Relaxed structures from a DFT study of W on Ge's site in Ge (Fd-3m)

They can include metastable forms and reference structures, such as a clean host or a free molecule. Learned potentials proposed many of the starting structures, and made any amorphous part.

A periodic cell (Ge53W, charge +2), relaxed in r2SCAN:
54
Lattice="8.5147 -8.5147 0 8.5147 0 8.5147 0 -8.5147 8.5147" pbc="T T T"
W 8.907 -8.246 1.208
Ge 2.469 -0.663 2.084
Ge 7.807 -6.251 2.159
Ge 4.977 -3.58 2.193
Ge 9.179 -10.508 3.394
Ge 6.322 -7.772 3.571
Ge 3.483 -4.96 3.555
Ge 7.794 -9.166 4.939
Ge 2.078 -3.523 4.944
Ge 4.858 -6.356 5.03
Ge 10.65 -6.382 4.98
Ge 7.78 -3.555 4.984
Ge 4.99 -0.741 5.009
Ge 6.414 -10.637 6.339
Ge 9.185 -13.538 6.444
Ge 12.015 -10.64 6.372
Ge 9.229 -7.799 6.387
Ge 6.374 -4.984 6.39
Ge 3.458 -7.843 6.471
Ge 4.895 -3.597 7.748
Ge 7.883 -0.669 7.709
Ge 7.808 -12.049 7.81
Ge 5.011 -9.214 7.784
Ge 10.631 -9.222 7.804
Ge 7.801 -6.391 7.795
Ge 13.475 -6.393 7.815
Ge 10.651 -3.57 7.796
Ge 1.788 -6.728 8.09
Ge 11.98 -13.566 9.202
Ge 6.353 -13.445 9.195
Ge 3.665 -10.732 9.154
Ge 14.871 -10.652 9.188
Ge 9.226 -10.642 9.233
Ge 6.404 -7.806 9.234
Ge 12.049 -7.803 9.223
Ge 9.23 -4.977 9.208
Ge 10.656 -12.064 10.626
Ge 7.813 -9.226 10.646
Ge 13.479 -9.214 10.628
Ge 10.626 -6.395 10.636
Ge 5.004 -6.346 10.619
Ge 7.8 -3.544 10.586
Ge 12.071 -10.646 12.045
Ge 12.184 -16.246 12.137
Ge 14.922 -13.451 12.052
Ge 9.266 -13.428 12.105
Ge 6.399 -10.638 12.073
Ge 9.22 -7.81 12.068
Ge 13.491 -12.053 13.469
Ge 10.647 -9.229 13.469
Ge 7.81 -6.381 13.474
Ge 14.884 -16.291 14.883
Ge 12.086 -13.479 14.891
Ge 9.26 -10.684 14.861

A periodic cell (Ge53W, charge +2, atomic moments summing to 1.7 μB), relaxed in r2SCAN:
54
Lattice="8.5147 -8.5147 0 8.5147 0 8.5147 0 -8.5147 8.5147" pbc="T T T"
Ge 4.971 -3.544 2.132
Ge 7.768 -6.34 2.164
Ge 2.175 -0.749 2.167
Ge 3.549 -4.962 3.54
Ge 9.22 -10.658 3.553
Ge 6.37 -7.805 3.553
Ge 7.802 -9.223 4.977
Ge 4.956 -6.386 4.989
Ge 10.648 -6.383 4.977
Ge 2.126 -3.554 4.992
Ge 7.811 -3.54 4.986
Ge 4.979 -0.704 4.984
Ge 9.218 -13.482 6.37
Ge 6.384 -10.645 6.362
Ge 12.06 -10.633 6.367
Ge 3.546 -7.807 6.37
Ge 9.226 -7.803 6.367
Ge 6.392 -4.97 6.368
Ge 7.795 -12.06 7.802
Ge 4.965 -9.232 7.8
Ge 10.642 -9.219 7.822
Ge 2.112 -6.397 7.798
Ge 7.808 -6.387 7.822
Ge 13.485 -6.375 7.802
Ge 4.964 -3.549 7.794
Ge 10.656 -3.547 7.803
Ge 7.811 -0.709 7.785
Ge 6.373 -13.465 9.215
Ge 12.064 -13.48 9.176
Ge 3.563 -10.656 9.215
Ge 9.219 -10.649 9.2
Ge 14.896 -10.649 9.177
Ge 6.378 -7.811 9.199
Ge 12.072 -7.795 9.201
Ge 9.233 -4.958 9.201
W 9.216 -16.331 9.302
Ge 10.647 -12.07 10.643
Ge 13.49 -9.224 10.645
Ge 4.959 -6.383 10.643
Ge 7.803 -3.539 10.645
Ge 7.804 -9.225 10.656
Ge 10.647 -6.381 10.66
Ge 14.902 -13.481 12.03
Ge 12.064 -10.642 12.029
Ge 9.225 -7.804 12.046
Ge 12.08 -16.313 12.072
Ge 9.232 -13.466 12.07
Ge 6.391 -10.641 12.057
Ge 13.482 -12.062 13.473
Ge 10.653 -9.23 13.479
Ge 7.798 -6.378 13.48
Ge 14.902 -16.314 14.888
Ge 12.068 -13.477 14.882
Ge 9.235 -10.644 14.886

A periodic cell (Ge53W, atomic moments summing to 1.7 μB), relaxed in r2SCAN:
54
Lattice="8.5147 -8.5147 0 8.5147 0 8.5147 0 -8.5147 8.5147" pbc="T T T"
Ge 4.969 -3.546 2.127
Ge 7.768 -6.338 2.167
Ge 2.175 -0.753 2.171
Ge 3.544 -4.967 3.544
Ge 9.214 -10.662 3.564
Ge 6.367 -7.808 3.562
Ge 7.806 -9.22 4.963
Ge 4.954 -6.383 4.969
Ge 10.643 -6.387 4.965
Ge 2.129 -3.561 4.973
Ge 7.804 -3.535 4.97
Ge 4.98 -0.71 4.97
Ge 9.216 -13.479 6.383
Ge 6.385 -10.64 6.379
Ge 12.058 -10.636 6.379
Ge 3.548 -7.807 6.38
Ge 9.225 -7.804 6.39
Ge 6.392 -4.971 6.38
Ge 7.807 -12.053 7.793
Ge 4.972 -9.219 7.792
Ge 10.643 -9.223 7.799
Ge 2.103 -6.409 7.799
Ge 7.806 -6.386 7.799
Ge 13.477 -6.388 7.794
Ge 10.644 -3.555 7.795
Ge 4.965 -3.548 7.77
Ge 7.826 -0.694 7.789
Ge 6.376 -13.468 9.204
Ge 12.066 -13.476 9.193
Ge 3.562 -10.654 9.204
Ge 9.225 -10.642 9.226
Ge 14.896 -10.649 9.193
Ge 6.386 -7.803 9.226
Ge 12.064 -7.803 9.226
Ge 9.226 -4.966 9.226
W 9.219 -16.328 9.314
Ge 10.652 -12.062 10.624
Ge 7.81 -9.218 10.635
Ge 13.487 -9.228 10.624
Ge 4.964 -6.378 10.624
Ge 10.64 -6.389 10.636
Ge 7.8 -3.544 10.624
Ge 12.084 -16.309 12.079
Ge 9.24 -13.46 12.077
Ge 14.898 -13.476 12.05
Ge 6.392 -10.638 12.059
Ge 12.069 -10.643 12.051
Ge 9.225 -7.804 12.068
Ge 13.483 -12.061 13.467
Ge 10.651 -9.229 13.467
Ge 7.799 -6.379 13.468
Ge 14.9 -16.312 14.895
Ge 12.066 -13.48 14.894
Ge 9.237 -10.648 14.893

A periodic cell (Ge53W, charge -2), relaxed in r2SCAN:
54
Lattice="8.5147 -8.5147 0 8.5147 0 8.5147 0 -8.5147 8.5147" pbc="T T T"
Ge 7.86 -6.44 2.126
Ge 4.96 -3.537 2.07
Ge 2.042 -0.631 2.107
Ge 3.557 -4.942 3.548
Ge 9.232 -10.616 3.559
Ge 6.396 -7.783 3.562
Ge 4.951 -0.687 4.948
Ge 7.791 -9.224 4.982
Ge 4.964 -6.385 4.956
Ge 10.642 -6.37 4.981
Ge 2.112 -3.537 4.956
Ge 7.809 -3.537 4.959
Ge 9.244 -13.464 6.386
Ge 6.378 -10.637 6.413
Ge 12.058 -10.635 6.382
Ge 3.552 -7.769 6.386
Ge 9.217 -7.796 6.406
Ge 6.38 -4.955 6.384
Ge 7.798 -12.073 7.805
Ge 4.939 -9.22 7.803
Ge 10.641 -9.221 7.816
Ge 2.122 -6.383 7.816
Ge 7.792 -6.374 7.817
Ge 13.495 -6.38 7.802
Ge 4.963 -3.535 7.797
Ge 10.639 -3.526 7.806
Ge 7.809 -0.69 7.82
W 9.212 -16.302 9.198
Ge 12.065 -13.466 9.201
Ge 9.217 -10.65 9.239
Ge 14.897 -10.64 9.205
Ge 6.364 -7.8 9.238
Ge 12.073 -7.796 9.238
Ge 9.22 -4.948 9.241
Ge 6.41 -13.507 9.262
Ge 3.503 -10.602 9.265
Ge 10.644 -12.071 10.649
Ge 7.797 -9.219 10.65
Ge 13.495 -9.222 10.648
Ge 4.942 -6.373 10.648
Ge 10.64 -6.38 10.651
Ge 7.794 -3.528 10.653
Ge 12.028 -16.324 12.067
Ge 9.206 -13.489 12.076
Ge 14.894 -13.477 12.07
Ge 6.362 -10.65 12.063
Ge 12.058 -10.633 12.069
Ge 9.218 -7.799 12.085
Ge 13.475 -12.056 13.489
Ge 10.645 -9.222 13.496
Ge 7.792 -6.373 13.495
Ge 14.883 -16.342 14.898
Ge 12.058 -13.474 14.927
Ge 9.197 -10.643 14.907

A periodic cell (Ge53W, charge -2, atomic moments summing to 1.5 μB), relaxed in r2SCAN:
54
Lattice="8.5147 -8.5147 0 8.5147 0 8.5147 0 -8.5147 8.5147" pbc="T T T"
Ge 4.969 -3.545 2.049
Ge 7.944 -6.536 2.109
Ge 1.985 -0.564 2.111
Ge 9.239 -10.618 3.542
Ge 6.412 -7.798 3.541
Ge 3.571 -4.945 3.539
Ge 4.983 -6.385 4.93
Ge 2.128 -3.542 4.938
Ge 7.809 -3.548 4.948
Ge 4.956 -0.705 4.941
Ge 7.787 -9.246 4.969
Ge 10.659 -6.367 4.975
Ge 9.257 -13.457 6.383
Ge 6.382 -10.653 6.418
Ge 12.064 -10.648 6.38
Ge 3.589 -7.775 6.372
Ge 9.222 -7.807 6.383
Ge 6.381 -4.965 6.38
Ge 7.796 -12.093 7.812
Ge 4.944 -9.234 7.809
Ge 10.641 -9.229 7.804
Ge 7.802 -6.386 7.803
Ge 13.502 -6.375 7.81
Ge 2.216 -6.325 7.777
Ge 4.964 -3.55 7.795
Ge 10.652 -3.519 7.812
Ge 7.738 -0.75 7.816
W 9.239 -16.306 9.052
Ge 12.09 -13.454 9.212
Ge 9.22 -10.656 9.232
Ge 14.871 -10.672 9.208
Ge 6.377 -7.808 9.232
Ge 12.071 -7.804 9.229
Ge 9.226 -4.956 9.23
Ge 6.447 -13.55 9.291
Ge 3.484 -10.578 9.29
Ge 10.644 -12.078 10.645
Ge 13.495 -9.229 10.642
Ge 4.954 -6.382 10.644
Ge 10.646 -6.383 10.648
Ge 7.803 -3.53 10.641
Ge 7.803 -9.227 10.65
Ge 12.036 -16.324 12.06
Ge 9.211 -13.508 12.061
Ge 14.906 -13.482 12.068
Ge 6.364 -10.662 12.057
Ge 12.058 -10.64 12.068
Ge 9.226 -7.803 12.083
Ge 13.481 -12.062 13.483
Ge 10.648 -9.223 13.504
Ge 7.805 -6.382 13.503
Ge 14.874 -16.34 14.898
Ge 12.067 -13.471 14.931
Ge 9.199 -10.655 14.908

A periodic cell (Ge53W, charge -4), relaxed in r2SCAN:
54
Lattice="8.5147 -8.5147 0 8.5147 0 8.5147 0 -8.5147 8.5147" pbc="T T T"
Ge 8.144 -6.38 1.768
Ge 2.121 -0.374 1.772
Ge 4.866 -3.648 2.257
Ge 9.391 -10.502 3.444
Ge 6.526 -7.63 3.442
Ge 3.473 -5.048 3.755
Ge 7.852 -9.172 4.829
Ge 10.644 -6.384 4.951
Ge 4.848 -6.605 5.138
Ge 1.917 -3.669 5.136
Ge 7.708 -3.633 5.065
Ge 4.881 -0.81 5.069
Ge 6.441 -10.583 6.322
Ge 9.216 -7.812 6.396
Ge 12.01 -10.785 6.502
Ge 6.247 -5.021 6.496
Ge 8.917 -13.846 6.782
Ge 3.174 -8.116 6.794
Ge 2.95 -5.569 7.062
Ge 7.687 -12.021 7.846
Ge 10.637 -9.235 7.83
Ge 7.789 -6.398 7.832
Ge 13.502 -6.377 7.793
Ge 10.648 -3.531 7.796
Ge 5.001 -9.345 7.854
Ge 4.865 -3.656 8.069
W 1.466 -7.045 8.496
Ge 15.04 -10.502 9.044
Ge 6.35 -13.474 9.319
Ge 3.545 -10.682 9.325
Ge 9.2 -10.662 9.27
Ge 6.364 -7.833 9.276
Ge 12.085 -7.805 9.252
Ge 9.219 -4.95 9.253
Ge 11.587 -13.96 9.637
Ge 13.637 -9.173 10.602
Ge 7.854 -3.394 10.6
Ge 7.75 -9.282 10.703
Ge 10.643 -6.387 10.676
Ge 10.606 -12.035 10.774
Ge 4.988 -6.431 10.783
Ge 14.951 -13.392 12.007
Ge 12.151 -10.588 12.008
Ge 12.044 -16.432 12.113
Ge 9.12 -13.494 12.106
Ge 9.196 -7.834 12.086
Ge 6.32 -10.709 12.151
Ge 10.638 -9.309 13.441
Ge 7.719 -6.389 13.437
Ge 13.503 -12.038 13.463
Ge 14.889 -16.38 14.89
Ge 12.07 -13.472 14.897
Ge 9.162 -10.658 14.893
Ge 8.189 -8.841 16.278

A periodic cell (Ge53W, charge -3, atomic moments summing to 0.8 μB), relaxed in r2SCAN:
54
Lattice="8.5147 -8.5147 0 8.5147 0 8.5147 0 -8.5147 8.5147" pbc="T T T"
Ge 8.134 -6.394 1.801
Ge 2.109 -0.384 1.802
Ge 4.871 -3.645 2.254
Ge 9.363 -10.5 3.448
Ge 6.526 -7.662 3.445
Ge 3.474 -5.047 3.738
Ge 7.846 -9.179 4.855
Ge 10.637 -6.393 4.956
Ge 4.871 -6.581 5.117
Ge 1.941 -3.645 5.115
Ge 7.705 -3.628 5.072
Ge 4.886 -0.811 5.073
Ge 6.432 -10.591 6.327
Ge 9.215 -7.813 6.404
Ge 12.009 -10.774 6.505
Ge 6.256 -5.023 6.499
Ge 8.942 -13.774 6.742
Ge 3.245 -8.094 6.747
Ge 2.949 -5.573 7.018
Ge 10.634 -9.233 7.837
Ge 7.792 -6.399 7.838
Ge 13.493 -6.381 7.798
Ge 10.646 -3.541 7.801
Ge 7.68 -12.008 7.863
Ge 5.012 -9.354 7.869
Ge 4.861 -3.658 8.057
W 1.439 -7.074 8.484
Ge 15.027 -10.514 9.05
Ge 6.349 -13.486 9.314
Ge 3.534 -10.686 9.32
Ge 9.197 -10.647 9.279
Ge 6.375 -7.834 9.28
Ge 12.082 -7.807 9.254
Ge 9.218 -4.952 9.256
Ge 11.594 -13.945 9.608
Ge 13.628 -9.18 10.601
Ge 7.849 -3.401 10.599
Ge 7.757 -9.27 10.727
Ge 10.64 -6.391 10.673
Ge 10.592 -12.039 10.769
Ge 4.983 -6.44 10.773
Ge 14.945 -13.391 12.002
Ge 12.152 -10.598 12.004
Ge 12.046 -16.428 12.112
Ge 9.123 -13.494 12.11
Ge 9.209 -7.819 12.105
Ge 6.319 -10.71 12.152
Ge 10.645 -9.312 13.447
Ge 7.718 -6.38 13.447
Ge 13.5 -12.043 13.463
Ge 14.887 -16.369 14.893
Ge 12.066 -13.478 14.89
Ge 9.175 -10.661 14.896
Ge 8.164 -8.866 16.291

A periodic cell (Ge53W, charge -1, atomic moments summing to 0.9 μB), relaxed in r2SCAN:
54
Lattice="8.5147 -8.5147 0 8.5147 0 8.5147 0 -8.5147 8.5147" pbc="T T T"
Ge 4.958 -3.538 2.102
Ge 7.828 -6.415 2.16
Ge 2.09 -0.656 2.166
Ge 9.223 -10.641 3.566
Ge 6.38 -7.812 3.563
Ge 3.55 -4.954 3.553
Ge 7.795 -9.23 4.979
Ge 4.966 -6.383 4.959
Ge 10.639 -6.365 4.98
Ge 2.117 -3.552 4.97
Ge 7.805 -3.527 4.967
Ge 4.953 -0.695 4.957
Ge 9.231 -13.472 6.399
Ge 6.377 -10.642 6.408
Ge 12.052 -10.632 6.384
Ge 3.563 -7.796 6.378
Ge 9.217 -7.798 6.396
Ge 6.387 -4.96 6.383
Ge 7.796 -12.066 7.808
Ge 4.951 -9.223 7.81
Ge 10.636 -9.218 7.81
Ge 2.136 -6.407 7.8
Ge 7.798 -6.377 7.81
Ge 13.481 -6.373 7.808
Ge 4.962 -3.539 7.78
Ge 10.639 -3.53 7.81
Ge 7.78 -0.671 7.796
W 9.214 -16.315 9.233
Ge 12.061 -13.462 9.191
Ge 9.213 -10.64 9.237
Ge 14.892 -10.645 9.194
Ge 6.37 -7.795 9.235
Ge 12.065 -7.8 9.234
Ge 9.222 -4.956 9.237
Ge 6.396 -13.492 9.256
Ge 3.517 -10.614 9.259
Ge 10.643 -12.063 10.635
Ge 7.796 -9.213 10.649
Ge 13.485 -9.232 10.635
Ge 4.953 -6.359 10.634
Ge 10.64 -6.383 10.649
Ge 7.796 -3.53 10.636
Ge 12.057 -16.29 12.077
Ge 9.216 -13.469 12.077
Ge 14.897 -13.466 12.063
Ge 6.369 -10.64 12.066
Ge 12.055 -10.638 12.062
Ge 9.219 -7.798 12.081
Ge 13.474 -12.053 13.482
Ge 10.641 -9.226 13.488
Ge 7.797 -6.368 13.485
Ge 14.873 -16.307 14.889
Ge 12.058 -13.466 14.92
Ge 9.207 -10.638 14.914

A periodic cell (Ge53W, charge -1, atomic moments summing to 2.3 μB), relaxed in r2SCAN:
54
Lattice="8.5147 -8.5147 0 8.5147 0 8.5147 0 -8.5147 8.5147" pbc="T T T"
Ge 7.811 -6.403 2.118
Ge 4.967 -3.548 2.118
Ge 2.11 -0.7 2.115
Ge 9.235 -10.645 3.543
Ge 6.382 -7.792 3.545
Ge 3.55 -4.965 3.556
Ge 7.803 -9.225 4.94
Ge 10.645 -6.387 4.948
Ge 4.964 -6.39 4.96
Ge 2.123 -3.552 4.96
Ge 7.813 -3.544 4.965
Ge 4.97 -0.704 4.964
Ge 9.248 -13.472 6.391
Ge 6.393 -10.637 6.38
Ge 12.063 -10.648 6.381
Ge 3.56 -7.779 6.389
Ge 9.222 -7.807 6.377
Ge 6.381 -4.965 6.381
Ge 7.808 -12.062 7.793
Ge 4.968 -9.221 7.792
Ge 10.644 -9.224 7.795
Ge 7.804 -6.386 7.795
Ge 13.479 -6.386 7.793
Ge 2.18 -6.34 7.815
Ge 4.966 -3.549 7.79
Ge 10.643 -3.548 7.795
Ge 7.77 -0.74 7.84
W 9.231 -16.308 9.182
Ge 6.389 -13.484 9.218
Ge 12.094 -13.452 9.21
Ge 14.871 -10.67 9.209
Ge 3.545 -10.639 9.219
Ge 9.227 -10.645 9.23
Ge 6.385 -7.804 9.23
Ge 12.065 -7.805 9.23
Ge 9.221 -4.964 9.229
Ge 10.652 -12.068 10.637
Ge 7.808 -9.222 10.645
Ge 13.491 -9.229 10.635
Ge 4.962 -6.38 10.637
Ge 10.64 -6.386 10.644
Ge 7.798 -3.538 10.635
Ge 12.063 -16.33 12.057
Ge 9.218 -13.483 12.057
Ge 14.907 -13.484 12.065
Ge 6.385 -10.646 12.07
Ge 12.061 -10.636 12.066
Ge 9.225 -7.804 12.082
Ge 13.483 -12.062 13.474
Ge 10.648 -9.223 13.498
Ge 7.804 -6.383 13.498
Ge 14.895 -16.337 14.911
Ge 12.058 -13.485 14.895
Ge 9.21 -10.645 14.912

A periodic cell (Ge53W, charge +1, atomic moments summing to 1 μB), relaxed in r2SCAN:
54
Lattice="8.5147 -8.5147 0 8.5147 0 8.5147 0 -8.5147 8.5147" pbc="T T T"
Ge 4.957 -3.548 2.128
Ge 7.77 -6.334 2.176
Ge 2.148 -0.736 2.175
Ge 9.219 -10.68 3.576
Ge 6.371 -7.819 3.557
Ge 3.548 -4.976 3.551
Ge 7.797 -9.239 4.975
Ge 4.956 -6.4 4.983
Ge 10.632 -6.399 4.993
Ge 2.122 -3.579 4.994
Ge 7.803 -3.54 5
Ge 4.968 -0.715 4.995
Ge 9.217 -13.501 6.389
Ge 6.373 -10.651 6.384
Ge 12.05 -10.652 6.39
Ge 3.537 -7.806 6.385
Ge 9.21 -7.821 6.395
Ge 6.385 -4.983 6.387
Ge 7.797 -12.071 7.801
Ge 4.953 -9.231 7.807
Ge 10.633 -9.237 7.823
Ge 2.088 -6.424 7.814
Ge 7.794 -6.401 7.826
Ge 13.468 -6.395 7.816
Ge 4.947 -3.574 7.8
Ge 10.634 -3.562 7.818
Ge 7.787 -0.726 7.822
Ge 6.369 -13.475 9.217
Ge 12.041 -13.503 9.192
Ge 9.211 -10.661 9.227
Ge 14.875 -10.678 9.203
Ge 3.537 -10.649 9.224
Ge 6.371 -7.823 9.23
Ge 12.056 -7.815 9.232
Ge 9.215 -4.976 9.233
W 9.184 -16.34 9.308
Ge 10.64 -12.083 10.648
Ge 13.479 -9.245 10.649
Ge 4.942 -6.396 10.646
Ge 7.796 -9.239 10.662
Ge 10.636 -6.397 10.664
Ge 7.788 -3.557 10.657
Ge 12.066 -16.324 12.094
Ge 9.227 -13.471 12.098
Ge 14.885 -13.501 12.06
Ge 6.376 -10.653 12.076
Ge 12.052 -10.654 12.061
Ge 9.214 -7.815 12.073
Ge 13.469 -12.077 13.488
Ge 10.638 -9.238 13.495
Ge 7.787 -6.397 13.496
Ge 14.89 -16.331 14.919
Ge 12.053 -13.491 14.911
Ge 9.221 -10.646 14.922

A periodic cell (Ge53W, charge +1, atomic moments summing to 2.4 μB), relaxed in r2SCAN:
54
Lattice="8.5147 -8.5147 0 8.5147 0 8.5147 0 -8.5147 8.5147" pbc="T T T"
Ge 4.969 -3.546 2.132
Ge 7.764 -6.334 2.166
Ge 2.18 -0.757 2.169
Ge 3.545 -4.965 3.542
Ge 9.217 -10.659 3.558
Ge 6.368 -7.805 3.555
Ge 7.803 -9.22 4.969
Ge 4.953 -6.386 4.979
Ge 10.647 -6.385 4.972
Ge 2.127 -3.558 4.982
Ge 7.809 -3.538 4.979
Ge 4.98 -0.707 4.978
Ge 9.217 -13.482 6.376
Ge 6.385 -10.643 6.371
Ge 12.058 -10.635 6.374
Ge 3.545 -7.807 6.376
Ge 9.225 -7.802 6.377
Ge 6.392 -4.972 6.373
Ge 7.801 -12.058 7.797
Ge 4.968 -9.226 7.795
Ge 10.642 -9.22 7.811
Ge 2.106 -6.404 7.801
Ge 7.807 -6.387 7.811
Ge 13.482 -6.382 7.797
Ge 10.649 -3.551 7.799
Ge 4.966 -3.548 7.781
Ge 7.822 -0.697 7.79
Ge 6.372 -13.465 9.207
Ge 12.065 -13.477 9.183
Ge 3.565 -10.658 9.207
Ge 9.222 -10.646 9.213
Ge 14.898 -10.648 9.184
Ge 6.381 -7.808 9.212
Ge 12.069 -7.799 9.212
Ge 9.229 -4.963 9.213
W 9.219 -16.328 9.316
Ge 10.651 -12.065 10.633
Ge 7.807 -9.222 10.645
Ge 13.489 -9.226 10.633
Ge 4.961 -6.38 10.633
Ge 10.644 -6.386 10.647
Ge 7.801 -3.543 10.634
Ge 14.898 -13.478 12.04
Ge 12.068 -10.642 12.04
Ge 12.082 -16.312 12.073
Ge 9.238 -13.463 12.073
Ge 6.392 -10.64 12.058
Ge 9.225 -7.804 12.057
Ge 13.482 -12.062 13.472
Ge 10.652 -9.23 13.473
Ge 7.798 -6.378 13.472
Ge 14.903 -16.313 14.891
Ge 12.066 -13.479 14.889
Ge 9.235 -10.645 14.891

A periodic cell (Ge53W, charge -2), relaxed in r2SCAN:
54
Lattice="8.5147 -8.5147 0 8.5147 0 8.5147 0 -8.5147 8.5147" pbc="T T T"
Ge 8.024 -6.585 1.699
Ge 2.062 -0.615 1.939
Ge 5.069 -3.638 2.315
Ge 6.479 -7.705 3.425
Ge 9.273 -10.618 3.507
Ge 3.502 -4.999 3.62
Ge 7.816 -9.184 4.88
Ge 10.626 -6.376 4.888
Ge 4.976 -6.429 4.964
Ge 2.097 -3.558 5.028
Ge 7.853 -3.549 4.96
Ge 5.002 -0.664 5.034
Ge 6.373 -10.592 6.315
Ge 12.07 -10.634 6.41
Ge 9.22 -7.782 6.357
Ge 3.313 -7.611 6.411
Ge 6.347 -4.922 6.375
Ge 9.226 -13.556 6.494
Ge 7.768 -12.015 7.77
Ge 4.923 -9.265 7.79
Ge 10.633 -9.195 7.796
Ge 7.788 -6.354 7.769
Ge 13.461 -6.324 7.781
Ge 10.717 -3.515 7.793
W 2.071 -9.154 7.882
Ge 4.957 -3.529 7.86
Ge 10.093 -15.064 8.362
Ge 16.508 -8.628 8.36
Ge 6.418 -13.481 9.216
Ge 11.965 -13.506 9.207
Ge 9.206 -10.62 9.221
Ge 14.946 -10.525 9.186
Ge 6.335 -7.774 9.196
Ge 12.059 -7.77 9.222
Ge 9.213 -4.912 9.204
Ge 3.7 -10.767 9.274
Ge 10.62 -12.047 10.649
Ge 7.775 -9.188 10.612
Ge 13.487 -9.188 10.642
Ge 10.621 -6.356 10.626
Ge 4.932 -6.349 10.63
Ge 7.79 -3.489 10.618
Ge 9.146 -13.559 11.949
Ge 12.061 -16.347 12.032
Ge 14.905 -13.454 12.033
Ge 12.045 -10.606 12.035
Ge 6.431 -10.583 12.133
Ge 9.175 -7.757 12.065
Ge 13.476 -12.028 13.424
Ge 10.598 -9.212 13.434
Ge 7.778 -6.338 13.495
Ge 12.053 -13.457 14.824
Ge 14.991 -16.289 15.016
Ge 9.064 -10.488 14.981

A periodic cell (Ge127W, atomic moments summing to 1.7 μB), relaxed in r2SCAN:
128
Lattice="11.353 -11.353 0 11.353 0 11.353 0 -11.353 11.353" pbc="T T T"
Ge 10.635 -9.217 2.142
Ge 7.799 -6.38 2.135
Ge 4.974 -3.556 2.136
Ge 2.136 -0.718 2.141
Ge 3.544 -4.969 3.55
Ge 12.061 -13.491 3.56
Ge 9.214 -10.643 3.561
Ge 6.384 -7.807 3.55
Ge 10.643 -12.063 4.972
Ge 7.798 -9.224 4.979
Ge 13.482 -9.223 4.971
Ge 4.964 -6.389 4.968
Ge 10.645 -6.38 4.977
Ge 2.128 -3.556 4.979
Ge 7.809 -3.547 4.967
Ge 4.975 -0.71 4.978
Ge 12.053 -16.321 6.389
Ge 9.222 -13.481 6.387
Ge 14.899 -13.48 6.389
Ge 6.382 -10.65 6.388
Ge 12.063 -10.642 6.389
Ge 3.542 -7.808 6.384
Ge 9.226 -7.806 6.389
Ge 6.385 -4.966 6.381
Ge 10.639 -14.899 7.809
Ge 7.804 -12.064 7.809
Ge 13.482 -12.061 7.811
Ge 4.97 -9.223 7.799
Ge 10.646 -9.225 7.811
Ge 16.324 -9.22 7.808
Ge 2.128 -6.382 7.799
Ge 7.804 -6.385 7.802
Ge 13.488 -6.385 7.809
Ge 10.644 -3.553 7.8
Ge 4.968 -3.549 7.803
Ge 7.803 -0.712 7.798
Ge 12.058 -19.148 9.214
Ge 9.223 -16.318 9.229
Ge 14.898 -16.318 9.222
Ge 6.384 -13.48 9.229
Ge 12.061 -13.482 9.226
Ge 17.739 -13.482 9.221
Ge 3.557 -10.647 9.214
Ge 9.223 -10.643 9.226
Ge 14.904 -10.64 9.225
Ge 6.386 -7.805 9.221
Ge 12.066 -7.803 9.225
Ge 9.226 -4.969 9.221
Ge 10.642 -17.739 10.647
Ge 7.804 -14.899 10.648
Ge 13.479 -14.904 10.645
Ge 4.966 -12.063 10.648
Ge 10.645 -12.061 10.645
Ge 16.325 -12.061 10.643
Ge 2.141 -9.212 10.629
Ge 7.802 -9.227 10.644
Ge 13.482 -9.226 10.644
Ge 19.16 -9.224 10.647
Ge 4.97 -6.383 10.639
Ge 10.647 -6.384 10.644
Ge 16.323 -6.388 10.646
Ge 7.801 -3.556 10.639
Ge 13.486 -3.549 10.647
Ge 10.63 -0.725 10.63
W 12.064 -21.998 12.056
Ge 9.216 -19.149 12.068
Ge 14.908 -19.148 12.066
Ge 6.386 -16.32 12.063
Ge 12.06 -16.321 12.066
Ge 17.738 -16.322 12.061
Ge 3.556 -13.49 12.068
Ge 9.226 -13.48 12.063
Ge 14.902 -13.481 12.056
Ge 20.566 -13.493 12.065
Ge 6.385 -10.645 12.067
Ge 12.063 -10.643 12.065
Ge 17.74 -10.641 12.065
Ge 9.223 -7.804 12.056
Ge 14.9 -7.806 12.062
Ge 12.064 -4.965 12.065
Ge 13.483 -17.737 13.486
Ge 10.646 -14.898 13.484
Ge 16.321 -14.901 13.477
Ge 7.808 -12.062 13.484
Ge 13.486 -12.065 13.48
Ge 19.159 -12.062 13.483
Ge 4.966 -9.225 13.485
Ge 10.642 -9.223 13.48
Ge 16.318 -9.226 13.483
Ge 7.806 -6.388 13.478
Ge 13.48 -6.389 13.483
Ge 10.644 -3.549 13.483
Ge 14.908 -21.997 14.913
Ge 17.736 -19.155 14.898
Ge 12.063 -19.149 14.911
Ge 9.228 -16.319 14.902
Ge 14.905 -16.319 14.898
Ge 20.574 -16.318 14.896
Ge 6.387 -13.479 14.903
Ge 12.066 -13.479 14.902
Ge 17.741 -13.484 14.895
Ge 9.225 -10.64 14.901
Ge 14.9 -10.644 14.902
Ge 12.059 -7.806 14.901
Ge 16.323 -17.737 16.321
Ge 13.487 -14.902 16.318
Ge 19.159 -14.9 16.319
Ge 10.648 -12.059 16.319
Ge 16.322 -12.067 16.316
Ge 7.804 -9.221 16.317
Ge 13.477 -9.229 16.32
Ge 10.64 -6.385 16.317
Ge 17.742 -21.99 17.741
Ge 14.904 -19.156 17.739
Ge 20.574 -19.155 17.736
Ge 12.071 -16.318 17.74
Ge 17.741 -16.317 17.74
Ge 9.23 -13.48 17.736
Ge 14.905 -13.484 17.737
Ge 12.061 -10.643 17.745
Ge 19.161 -17.737 19.16
Ge 16.323 -14.9 19.16
Ge 13.486 -12.068 19.156
Ge 10.638 -9.221 19.157
Ge 20.567 -21.995 20.568
Ge 17.744 -19.156 20.58
Ge 14.905 -16.318 20.58
Ge 12.067 -13.492 20.569
